Relaxed structures: Sr2TiSnO6

The Ti and Sn atoms of Sr2TiSnO6 were arranged in different patterns on the sites that they share. All patterns used one cell of 20 atoms with 4 of these sites, and the atoms and the lattice relaxed.

Sr2TiSnO6 (P4/mcc), unstable to distortion according to a learned potential, relaxed in PBEsol (Quantum ESPRESSO):
{"group": "P4/mcc", "cell": {"a": 5.569, "c": 8.054}, "sites": [["O", "2a", 0, 0, 0.25], ["O", "2c", 0.5, 0.5, 0.25], ["O", "8m", 0.2128, 0.3008, 0], ["Sn", "2b", 0, 0, 0], ["Sr", "4f", 0, 0.5, 0.25], ["Ti", "2d", 0.5, 0.5, 0]]}

Sr2TiSnO6 (P4/mbm), relaxed in PBEsol (Quantum ESPRESSO):
{"group": "P4/mbm", "cell": {"a": 5.576, "c": 8.021}, "sites": [["O", "4e", 0, 0, 0.2412], ["O", "4g", 0.2347, 0.2653, 0], ["O", "4h", 0.1859, 0.6859, 0.5], ["Sn", "2b", 0, 0, 0.5], ["Sr", "4f", 0, 0.5, 0.2359], ["Ti", "2a", 0, 0, 0]]}
